Crystal record: Sc2Ga3Al3N8 (Pm)

Sc2Ga3Al3N8 was built from In2Ga3Al3N8 (Pm; itself made from InGa3N4 by substitution) by replacing In by Sc.

VASP relaxed the cell in PBEsol, with PBE PAW potentials (N, Al, Sc_sv, Ga_d), a 520 eV cutoff, Gaussian smearing of 0.02 eV. A copy was also relaxed with the machine-learned potential PET-OMAD-S.

Computing times, on virtual CPUs of a shared server
Method | k-points | One run
PBEsol (VASP) | 5×9×3 | 4.3 min on 2 CPUs
PET-OMAD-S | n/a | under 1 s on 1 CPU
One run is the wall time to compute the 16-atom cell from scratch, at fixed geometry with those k-points, plus any analysis of its bands, orbitals and charges, which differs between methods.

The crystal is monoclinic, Pm (No. 6), with a = 5.584 Å, b = 3.225 Å, c = 10.409 Å, β = 90.0°. Its sites are N 1b (0.833, 1/2, 0.0766), 1b (0.833, 1/2, 0.5547), 1a (0.000, 0, 0.3084), 1a (0.008, 0, 0.8001), 1a (0.334, 0, 0.0765), 1a (0.333, 0, 0.5582), 1b (0.500, 1/2, 0.3091), 1b (0.492, 1/2, 0.7977); Al 1b (0.833, 1/2, 0.2574), 1a (0.334, 0, 0.2572), 1a (0.334, 0, 0.7415); Ga 1b (0.833, 1/2, 0.7431), 1a (0.001, 0, 0.4975), 1b (0.499, 1/2, 0.4981); Sc 1a (0.000, 0, 0.0045), 1b (0.500, 1/2, 0.0031). Sc has 4 N at 2.01 to 2.14 Å; Al has 4 N at 1.88 to 1.94 Å; Ga has 4 N at 1.96 to 1.99 Å.

Property | PBEsol | PET-OMAD-S
Band gap (eV) | 2.83 | n/a
Formation energy (eV/atom) | −1.185 | −1.179
Volume per atom (Å³) | 11.72 | 11.71
Bulk modulus (GPa) | n/a | 174
Harmonic-mean hole mass (m_e) | 0.67 | n/a

In PBEsol the gap is direct; the valence edge is mainly N p; the conduction edge is mainly N s and Ga s.

At 0 K, PET-OMAD-S finds no imaginary vibration in a supercell of 32 atoms.